Relaxed structures: MnCo3Se4

One point defect at a time was put into MnCo3Se4: Mn vacancy; Mn-on-Co antisite; Se-on-Co antisite. The perfect cell has 32 atoms. Its lattice was held, and the atoms relaxed.

MnCo3Se4 (P-43m), spin-polarized, relaxed in r2SCAN:
{"group": "P-43m", "cell": {"a": 5.619}, "sites": [["Co", "3c", 0, 0.5, 0.5], ["Mn", "1b", 0.5, 0.5, 0.5], ["Se", "4e", 0.2401, 0.2401, 0.7599]]}

A neutral Mn vacancy in MnCo3Se4 (P-43m), 32-atom cell, spin-polarized, relaxed in r2SCAN:
{"group": "I-43m", "cell": {"a": 11.237}, "sites": [["Co", "12d", 0, 0.25, 0.5], ["Co", "12e", 0, 0, 0.2432], ["Mn", "6b", 0, 0, 0.5], ["Se", "8c", 0.1248, 0.1248, 0.1248], ["Se", "24g", 0.1291, 0.1291, 0.6298]]}

A neutral Mn vacancy in MnCo3Se4 (P-43m), 32-atom cell, spin-polarized, relaxed in PBEsol:
{"group": "I-43m", "cell": {"a": 10.384}, "sites": [["Co", "12d", 0, 0.25, 0.5], ["Co", "12e", 0, 0, 0.2542], ["Mn", "6b", 0, 0, 0.5], ["Se", "8c", 0.1152, 0.1152, 0.1152], ["Se", "24g", 0.1264, 0.3716, 0.3716]]}

A neutral Mn-on-Co antisite in MnCo3Se4 (P-43m), 32-atom cell, spin-polarized, relaxed in r2SCAN:
{"group": "I-42m", "cell": {"a": 11.237, "c": 11.237}, "sites": [["Co", "2a", 0, 0, 0], ["Co", "4c", 0, 0.5, 0], ["Co", "16j", 0.0022, 0.2521, 0.2444], ["Mn", "2b", 0, 0, 0.5], ["Mn", "4d", 0, 0.5, 0.25], ["Mn", "4e", 0, 0, 0.2395], ["Se", "8i", 0.1316, 0.1316, 0.6317], ["Se", "8i", 0.1325, 0.1325, 0.1157], ["Se", "16j", 0.1281, 0.3689, 0.3808]]}

A neutral Mn-on-Co antisite in MnCo3Se4 (P-43m), 32-atom cell, spin-polarized, relaxed in PBEsol:
{"group": "I-42m", "cell": {"a": 10.384, "c": 10.384}, "sites": [["Co", "2a", 0, 0, 0], ["Co", "4c", 0, 0.5, 0], ["Co", "16j", 0.004, 0.2492, 0.2526], ["Mn", "2b", 0, 0, 0.5], ["Mn", "4d", 0, 0.5, 0.25], ["Mn", "4e", 0, 0, 0.2487], ["Se", "8i", 0.1288, 0.1288, 0.1205], ["Se", "8i", 0.1321, 0.1321, 0.6235], ["Se", "16j", 0.1247, 0.369, 0.8776]]}

A neutral Se-on-Co antisite in MnCo3Se4 (P-43m), 32-atom cell, spin-polarized, relaxed in r2SCAN:
{"group": "I-42m", "cell": {"a": 11.237, "c": 11.237}, "sites": [["Co", "2a", 0, 0, 0], ["Co", "4c", 0, 0.5, 0], ["Co", "16j", 0.0101, 0.2561, 0.7596], ["Mn", "4d", 0, 0.5, 0.25], ["Mn", "4e", 0, 0, 0.2813], ["Se", "2b", 0, 0, 0.5], ["Se", "8i", 0.1238, 0.1238, 0.1302], ["Se", "8i", 0.1506, 0.1506, 0.6431], ["Se", "16j", 0.121, 0.364, 0.3831]]}

A neutral Se-on-Co antisite in MnCo3Se4 (P-43m), 32-atom cell, spin-polarized, relaxed in PBEsol:
{"group": "I-42m", "cell": {"a": 10.384, "c": 10.384}, "sites": [["Co", "2a", 0, 0, 0], ["Co", "4c", 0, 0.5, 0], ["Co", "16j", 0.0039, 0.2562, 0.7674], ["Mn", "4d", 0, 0.5, 0.25], ["Mn", "4e", 0, 0, 0.2515], ["Se", "2b", 0, 0, 0.5], ["Se", "8i", 0.1277, 0.1277, 0.1196], ["Se", "8i", 0.1442, 0.1442, 0.6558], ["Se", "16j", 0.118, 0.3618, 0.3817]]}
